Relaxed structures: Ge2SSe

Biaxial strain was applied to Ge2SSe in the (001) plane. Positive strain is tensile. Indices refer to the conventional cell of the ordered crystal (Pm). The atoms and the rest of the lattice relaxed, so that the only stress is the imposed one.

Ge2SSe (Pm), +1% biaxial strain in the (001) plane, relaxed in r2SCAN+rVV10 (our DFT code):
{"group": "Pm", "cell": {"a": 4.533, "b": 7.492, "c": 10.757, "beta": 90.23}, "sites": [["Ge", "1a", 0.6062, 0, 0.3699], ["Ge", "1a", 0.8619, 0, 0.879], ["Ge", "1b", 0.6161, 0.5, 0.3737], ["Ge", "1b", 0.8728, 0.5, 0.8767], ["Ge", "2c", 0.1252, 0.2423, 0.1192], ["Ge", "2c", 0.3808, 0.2584, 0.6311], ["S", "1a", 0.4778, 0, 0.1496], ["S", "1b", 0.0266, 0.5, 0.6597], ["S", "2c", 0.5223, 0.2518, 0.8483], ["Se", "1a", 0.0125, 0, 0.6512], ["Se", "1b", 0.4932, 0.5, 0.1425], ["Se", "2c", 0.9882, 0.2485, 0.3502]]}

Ge2SSe (Pm), +1% biaxial strain in the (001) plane, relaxed in rVV10 (our DFT code):
{"group": "Pm", "cell": {"a": 4.504, "b": 7.759, "c": 10.989, "beta": 90.34}, "sites": [["Ge", "1a", 0.6124, 0, 0.369], ["Ge", "1a", 0.8537, 0, 0.8781], ["Ge", "1b", 0.6237, 0.5, 0.374], ["Ge", "1b", 0.8678, 0.5, 0.8749], ["Ge", "2c", 0.1321, 0.242, 0.1197], ["Ge", "2c", 0.374, 0.2585, 0.6324], ["S", "1a", 0.4941, 0, 0.1474], ["S", "1b", 0.0091, 0.5, 0.6565], ["S", "2c", 0.5059, 0.252, 0.8508], ["Se", "1a", 0.9946, 0, 0.6485], ["Se", "1b", 0.5093, 0.5, 0.1412], ["Se", "2c", 0.0058, 0.2485, 0.3525]]}

Ge2SSe (Pm), +1% biaxial strain in the (001) plane, relaxed in LDA (CP2K):
{"group": "Pm", "cell": {"a": 4.256, "b": 7.523, "c": 10.378, "beta": 90.23}, "sites": [["Ge", "1a", 0.6003, 0, 0.3739], ["Ge", "1a", 0.8632, 0, 0.8862], ["Ge", "1b", 0.6122, 0.5, 0.3818], ["Ge", "1b", 0.8794, 0.5, 0.8808], ["Ge", "2c", 0.1214, 0.2432, 0.1119], ["Ge", "2c", 0.3856, 0.2577, 0.6267], ["S", "1a", 0.4929, 0, 0.1431], ["S", "1b", 0.0107, 0.5, 0.6532], ["S", "2c", 0.507, 0.2525, 0.8539], ["Se", "1a", 0.9963, 0, 0.6478], ["Se", "1b", 0.5087, 0.5, 0.1403], ["Se", "2c", 0.0042, 0.2483, 0.3539]]}

Ge2SSe (Pm), +2% biaxial strain in the (001) plane, relaxed in r2SCAN+rVV10 (our DFT code):
{"group": "Pm", "cell": {"a": 4.578, "b": 7.566, "c": 10.695, "beta": 90.24}, "sites": [["Ge", "1a", 0.6091, 0, 0.3704], ["Ge", "1a", 0.8574, 0, 0.8801], ["Ge", "1b", 0.6197, 0.5, 0.3745], ["Ge", "1b", 0.8708, 0.5, 0.8769], ["Ge", "2c", 0.1282, 0.2424, 0.1183], ["Ge", "2c", 0.378, 0.2583, 0.6309], ["S", "1a", 0.4754, 0, 0.1494], ["S", "1b", 0.0287, 0.5, 0.6596], ["S", "2c", 0.5242, 0.2523, 0.8483], ["Se", "1a", 0.0144, 0, 0.652], ["Se", "1b", 0.4911, 0.5, 0.1429], ["Se", "2c", 0.9862, 0.2483, 0.3496]]}

Ge2SSe (Pm), +2% biaxial strain in the (001) plane, relaxed in rVV10 (our DFT code):
{"group": "Pm", "cell": {"a": 4.549, "b": 7.836, "c": 10.929, "beta": 90.42}, "sites": [["Ge", "1a", 0.6142, 0, 0.3692], ["Ge", "1a", 0.8509, 0, 0.879], ["Ge", "1b", 0.6272, 0.5, 0.3748], ["Ge", "1b", 0.8665, 0.5, 0.8751], ["Ge", "2c", 0.1341, 0.2421, 0.1188], ["Ge", "2c", 0.3715, 0.2584, 0.6321], ["S", "1a", 0.49, 0, 0.1473], ["S", "1b", 0.0123, 0.5, 0.6566], ["S", "2c", 0.5095, 0.2523, 0.8507], ["Se", "1a", 0.9974, 0, 0.6492], ["Se", "1b", 0.5058, 0.5, 0.1416], ["Se", "2c", 0.0027, 0.2482, 0.352]]}

Ge2SSe (Pm), +2% biaxial strain in the (001) plane, relaxed in LDA (CP2K):
{"group": "Pm", "cell": {"a": 4.298, "b": 7.597, "c": 10.317, "beta": 90.26}, "sites": [["Ge", "1a", 0.6019, 0, 0.3744], ["Ge", "1a", 0.8596, 0, 0.8874], ["Ge", "1b", 0.616, 0.5, 0.3828], ["Ge", "1b", 0.8782, 0.5, 0.8811], ["Ge", "2c", 0.1238, 0.2434, 0.1108], ["Ge", "2c", 0.3832, 0.2574, 0.6264], ["S", "1a", 0.4889, 0, 0.1429], ["S", "1b", 0.0143, 0.5, 0.6529], ["S", "2c", 0.5105, 0.253, 0.8541], ["Se", "1a", 0.9993, 0, 0.6484], ["Se", "1b", 0.5052, 0.5, 0.1407], ["Se", "2c", 0.0007, 0.2478, 0.3535]]}

Ge2SSe (Pm), +3% biaxial strain in the (001) plane, relaxed in r2SCAN+rVV10 (our DFT code):
{"group": "Pm", "cell": {"a": 4.623, "b": 7.64, "c": 10.622, "beta": 90.27}, "sites": [["Ge", "1a", 0.6096, 0, 0.3705], ["Ge", "1a", 0.8558, 0, 0.8813], ["Ge", "1b", 0.6217, 0.5, 0.3752], ["Ge", "1b", 0.8703, 0.5, 0.8775], ["Ge", "2c", 0.1296, 0.2426, 0.1171], ["Ge", "2c", 0.3767, 0.2581, 0.6307], ["S", "1a", 0.4709, 0, 0.149], ["S", "1b", 0.0328, 0.5, 0.6598], ["S", "2c", 0.5284, 0.2527, 0.8485], ["Se", "1a", 0.0183, 0, 0.6528], ["Se", "1b", 0.487, 0.5, 0.1431], ["Se", "2c", 0.982, 0.248, 0.3491]]}

Ge2SSe (Pm), +3% biaxial strain in the (001) plane, relaxed in rVV10 (our DFT code):
{"group": "Pm", "cell": {"a": 4.594, "b": 7.913, "c": 10.853, "beta": 90.36}, "sites": [["Ge", "1a", 0.6135, 0, 0.3695], ["Ge", "1a", 0.8492, 0, 0.88], ["Ge", "1b", 0.6281, 0.5, 0.3756], ["Ge", "1b", 0.8665, 0.5, 0.8755], ["Ge", "2c", 0.135, 0.2423, 0.1179], ["Ge", "2c", 0.3716, 0.2582, 0.6319], ["S", "1a", 0.4849, 0, 0.147], ["S", "1b", 0.0178, 0.5, 0.6565], ["S", "2c", 0.5143, 0.2527, 0.8508], ["Se", "1a", 0.0027, 0, 0.6498], ["Se", "1b", 0.5011, 0.5, 0.1418], ["Se", "2c", 0.9972, 0.2479, 0.3516]]}

Ge2SSe (Pm), +3% biaxial strain in the (001) plane, relaxed in LDA (CP2K):
{"group": "Pm", "cell": {"a": 4.341, "b": 7.672, "c": 10.25, "beta": 90.25}, "sites": [["Ge", "1a", 0.6037, 0, 0.3749], ["Ge", "1a", 0.8559, 0, 0.8888], ["Ge", "1b", 0.6192, 0.5, 0.3837], ["Ge", "1b", 0.8767, 0.5, 0.8816], ["Ge", "2c", 0.1265, 0.2436, 0.1095], ["Ge", "2c", 0.381, 0.2572, 0.626], ["S", "1a", 0.4847, 0, 0.1426], ["S", "1b", 0.0182, 0.5, 0.6528], ["S", "2c", 0.5141, 0.2536, 0.8542], ["Se", "1a", 0.0027, 0, 0.6492], ["Se", "1b", 0.5016, 0.5, 0.141], ["Se", "2c", 0.997, 0.2475, 0.353]]}

Ge2SSe (Pm), +3% biaxial strain in the (001) plane, other dimensions held, relaxed in r2SCAN+rVV10 (our DFT code):
{"group": "Pm", "cell": {"a": 4.623, "b": 7.64, "c": 10.813, "beta": 90.18}, "sites": [["Ge", "1a", 0.609, 0, 0.3683], ["Ge", "1a", 0.8576, 0, 0.8777], ["Ge", "1b", 0.6199, 0.5, 0.3718], ["Ge", "1b", 0.87, 0.5, 0.8754], ["Ge", "2c", 0.1289, 0.2421, 0.1203], ["Ge", "2c", 0.3778, 0.2586, 0.6331], ["S", "1a", 0.472, 0, 0.1507], ["S", "1b", 0.0324, 0.5, 0.6615], ["S", "2c", 0.5279, 0.2522, 0.8473], ["Se", "1a", 0.0185, 0, 0.6529], ["Se", "1b", 0.4873, 0.5, 0.1434], ["Se", "2c", 0.9822, 0.2482, 0.3484]]}

Ge2SSe (Pm), +3% biaxial strain in the (001) plane, other dimensions held, relaxed in rVV10 (our DFT code):
{"group": "Pm", "cell": {"a": 4.594, "b": 7.913, "c": 11.025, "beta": 90.33}, "sites": [["Ge", "1a", 0.6144, 0, 0.3675], ["Ge", "1a", 0.8497, 0, 0.8771], ["Ge", "1b", 0.6273, 0.5, 0.3723], ["Ge", "1b", 0.8656, 0.5, 0.8736], ["Ge", "2c", 0.1351, 0.2419, 0.1207], ["Ge", "2c", 0.3713, 0.2585, 0.634], ["S", "1a", 0.4872, 0, 0.1482], ["S", "1b", 0.016, 0.5, 0.6579], ["S", "2c", 0.5125, 0.2524, 0.8499], ["Se", "1a", 0.0011, 0, 0.6499], ["Se", "1b", 0.5028, 0.5, 0.1417], ["Se", "2c", 0.9991, 0.2481, 0.3513]]}

Ge2SSe (Pm), +3% biaxial strain in the (001) plane, other dimensions held, relaxed in LDA (CP2K):
{"group": "Pm", "cell": {"a": 4.341, "b": 7.672, "c": 10.432, "beta": 90.11}, "sites": [["Ge", "1a", 0.6021, 0, 0.3718], ["Ge", "1a", 0.8587, 0, 0.8852], ["Ge", "1b", 0.616, 0.5, 0.3794], ["Ge", "1b", 0.8769, 0.5, 0.8797], ["Ge", "2c", 0.1248, 0.2432, 0.1131], ["Ge", "2c", 0.3829, 0.2577, 0.6289], ["S", "1a", 0.4865, 0, 0.1435], ["S", "1b", 0.0176, 0.5, 0.6546], ["S", "2c", 0.5132, 0.2531, 0.8534], ["Se", "1a", 0.003, 0, 0.6493], ["Se", "1b", 0.5026, 0.5, 0.1404], ["Se", "2c", 0.9974, 0.2478, 0.3527]]}
